Relaxed structures: Pd2CuIn

In Pd2CuIn, a fraction x of the In atoms was replaced by Sn. Every composition used one cell of 8 atoms with 2 of these sites, and the atoms and the lattice relaxed.

Pd2CuIn (started in I4/mmm), relaxed in optB88-vdW (VASP):
{"group": "Fmmm", "cell": {"a": 5.826, "b": 5.832, "c": 7.376}, "sites": [["Cu", "4a", 0, 0, 0], ["In", "4b", 0, 0, 0.5], ["Pd", "8f", 0.25, 0.25, 0.25]]}

Pd2CuIn (started in I4/mmm), relaxed in mBEEF (VASP):
{"group": "Fmmm", "cell": {"a": 5.766, "b": 5.772, "c": 7.251}, "sites": [["Cu", "4a", 0, 0, 0], ["In", "4b", 0, 0, 0.5], ["Pd", "8f", 0.25, 0.25, 0.25]]}

Pd4Cu2InSn (Cmmm), relaxed in PBEsol (our DFT code):
{"group": "Cmmm", "cell": {"a": 5.711, "b": 7.368, "c": 5.695}, "sites": [["Cu", "2a", 0, 0, 0], ["Cu", "2c", 0, 0.5, 0.5], ["In", "2d", 0, 0, 0.5], ["Pd", "8m", 0.25, 0.25, 0.2488], ["Sn", "2b", 0, 0.5, 0]]}

Pd4Cu2InSn (Cmmm), relaxed in optB88-vdW (VASP):
{"group": "Cmmm", "cell": {"a": 5.807, "b": 7.471, "c": 5.791}, "sites": [["Cu", "2a", 0, 0, 0], ["Cu", "2c", 0, 0.5, 0.5], ["In", "2d", 0, 0, 0.5], ["Pd", "8m", 0.25, 0.25, 0.2487], ["Sn", "2b", 0, 0.5, 0]]}

Pd4Cu2InSn (Cmmm), relaxed in mBEEF (VASP):
{"group": "Cmmm", "cell": {"a": 5.747, "b": 7.322, "c": 5.727}, "sites": [["Cu", "2a", 0, 0, 0], ["Cu", "2c", 0, 0.5, 0.5], ["In", "2d", 0, 0, 0.5], ["Pd", "8m", 0.25, 0.25, 0.2481], ["Sn", "2b", 0, 0.5, 0]]}

Pd4Cu2InSn (Cmmm), relaxed in HSE06 (our DFT code):
{"group": "Cmmm", "cell": {"a": 5.813, "b": 7.308, "c": 5.79}, "sites": [["Cu", "2a", 0, 0, 0], ["Cu", "2c", 0, 0.5, 0.5], ["In", "2d", 0, 0, 0.5], ["Pd", "8m", 0.25, 0.25, 0.2483], ["Sn", "2b", 0, 0.5, 0]]}

Pd2CuSn (Fmmm), relaxed in r2SCAN (our DFT code):
{"group": "Fmmm", "cell": {"a": 5.766, "b": 5.789, "c": 7.35}, "sites": [["Cu", "4a", 0, 0, 0], ["Pd", "8f", 0.25, 0.25, 0.25], ["Sn", "4b", 0, 0, 0.5]]}

Pd2CuSn (Fmmm), relaxed in PBEsol (our DFT code):
{"group": "Fmmm", "cell": {"a": 5.68, "b": 5.695, "c": 7.438}, "sites": [["Cu", "4a", 0, 0, 0], ["Pd", "8f", 0.25, 0.25, 0.25], ["Sn", "4b", 0, 0, 0.5]]}

Pd2CuSn (Fmmm), relaxed in optB88-vdW (VASP):
{"group": "Fmmm", "cell": {"a": 5.817, "b": 5.828, "c": 7.44}, "sites": [["Cu", "4a", 0, 0, 0], ["Pd", "8f", 0.25, 0.25, 0.25], ["Sn", "4b", 0, 0, 0.5]]}

Pd2CuSn (Fmmm), relaxed in HSE06 (our DFT code) (doubtful: the k-mesh, or the interpolation on it, may be too coarse):
{"group": "Fmmm", "cell": {"a": 5.782, "b": 5.88, "c": 7.253}, "sites": [["Cu", "4a", 0, 0, 0], ["Pd", "8f", 0.25, 0.25, 0.25], ["Sn", "4b", 0, 0, 0.5]]}
